Relaxed structures: Pt9Cu2Ga

One point defect at a time was put into Pt9Cu2Ga: Cu vacancy; Pt vacancy (site 1 of 4). The perfect cell has 48 atoms. Its lattice was held, and the atoms relaxed.

Pt9Cu2Ga (P4/mmm), relaxed in r2SCAN:
{"group": "P4/mmm", "cell": {"a": 3.891, "c": 11.58}, "sites": [["Cu", "2h", 0.5, 0.5, 0.3356], ["Ga", "1c", 0.5, 0.5, 0], ["Pt", "1a", 0, 0, 0], ["Pt", "2e", 0, 0.5, 0.5], ["Pt", "2g", 0, 0, 0.334], ["Pt", "4i", 0, 0.5, 0.1681]]}

Pt9Cu2Ga (P4/mmm), relaxed in PBEsol:
{"group": "P4/mmm", "cell": {"a": 3.869, "c": 11.529}, "sites": [["Cu", "2h", 0.5, 0.5, 0.3357], ["Ga", "1c", 0.5, 0.5, 0], ["Pt", "1a", 0, 0, 0], ["Pt", "2e", 0, 0.5, 0.5], ["Pt", "2g", 0, 0, 0.3342], ["Pt", "4i", 0, 0.5, 0.1685]]}

A neutral Cu vacancy in Pt9Cu2Ga (P4/mmm), 48-atom cell, relaxed in r2SCAN:
{"group": "I4mm", "cell": {"a": 7.782, "c": 23.16}, "sites": [["Cu", "2a", 0, 0, 0.0817], ["Cu", "2a", 0, 0, 0.582], ["Cu", "2a", 0, 0, 0.9179], ["Cu", "4b", 0, 0.5, 0.0819], ["Cu", "4b", 0, 0.5, 0.4178], ["Ga", "2a", 0, 0, 0.2506], ["Ga", "2a", 0, 0, 0.7508], ["Ga", "4b", 0, 0.5, 0.2506], ["Pt", "8c", 0.2478, 0.2478, 0.417], ["Pt", "8c", 0.2491, 0.2491, 0.2503], ["Pt", "8c", 0.2493, 0.2493, 0.5826], ["Pt", "8d", 0, 0.2469, 0.4989], ["Pt", "8d", 0, 0.2476, 0.3351], ["Pt", "8d", 0, 0.2498, 0.6662], ["Pt", "8d", 0, 0.25, 0.1657], ["Pt", "8d", 0, 0.2512, 0.9995], ["Pt", "8d", 0, 0.2512, 0.8345]]}

A neutral Cu vacancy in Pt9Cu2Ga (P4/mmm), 48-atom cell, relaxed in PBEsol:
{"group": "I4mm", "cell": {"a": 7.738, "c": 23.058}, "sites": [["Cu", "2a", 0, 0, 0.0817], ["Cu", "2a", 0, 0, 0.5819], ["Cu", "2a", 0, 0, 0.9179], ["Cu", "4b", 0, 0.5, 0.0818], ["Cu", "4b", 0, 0.5, 0.4178], ["Ga", "2a", 0, 0, 0.2506], ["Ga", "2a", 0, 0, 0.7507], ["Ga", "4b", 0, 0.5, 0.2506], ["Pt", "8c", 0.2478, 0.2478, 0.4171], ["Pt", "8c", 0.2491, 0.2491, 0.2503], ["Pt", "8c", 0.2493, 0.2493, 0.5825], ["Pt", "8d", 0, 0.247, 0.4989], ["Pt", "8d", 0, 0.2476, 0.3353], ["Pt", "8d", 0, 0.2498, 0.666], ["Pt", "8d", 0, 0.25, 0.1655], ["Pt", "8d", 0, 0.2512, 0.8347], ["Pt", "8d", 0, 0.2512, 0.9995]]}

A neutral Pt vacancy (site 1 of 4) in Pt9Cu2Ga (P4/mmm), 48-atom cell, relaxed in r2SCAN:
{"group": "I4/mmm", "cell": {"a": 7.782, "c": 23.16}, "sites": [["Cu", "16m", 0.2492, 0.2492, 0.1668], ["Ga", "8h", 0.2429, 0.2429, 0], ["Pt", "2b", 0, 0, 0.5], ["Pt", "4c", 0, 0.5, 0], ["Pt", "4e", 0, 0, 0.1651], ["Pt", "4e", 0, 0, 0.3326], ["Pt", "8g", 0, 0.5, 0.1671], ["Pt", "16n", 0, 0.2453, 0.0811], ["Pt", "16n", 0, 0.2496, 0.2496], ["Pt", "16n", 0, 0.2508, 0.4159]]}

A neutral Pt vacancy (site 1 of 4) in Pt9Cu2Ga (P4/mmm), 48-atom cell, relaxed in PBEsol:
{"group": "I4/mmm", "cell": {"a": 7.738, "c": 23.058}, "sites": [["Cu", "16m", 0.2493, 0.2493, 0.1669], ["Ga", "8h", 0.2422, 0.2422, 0], ["Pt", "2b", 0, 0, 0.5], ["Pt", "4c", 0, 0.5, 0], ["Pt", "4e", 0, 0, 0.1654], ["Pt", "4e", 0, 0, 0.3326], ["Pt", "8g", 0, 0.5, 0.1671], ["Pt", "16n", 0, 0.2458, 0.0818], ["Pt", "16n", 0, 0.2497, 0.2496], ["Pt", "16n", 0, 0.2506, 0.4159]]}
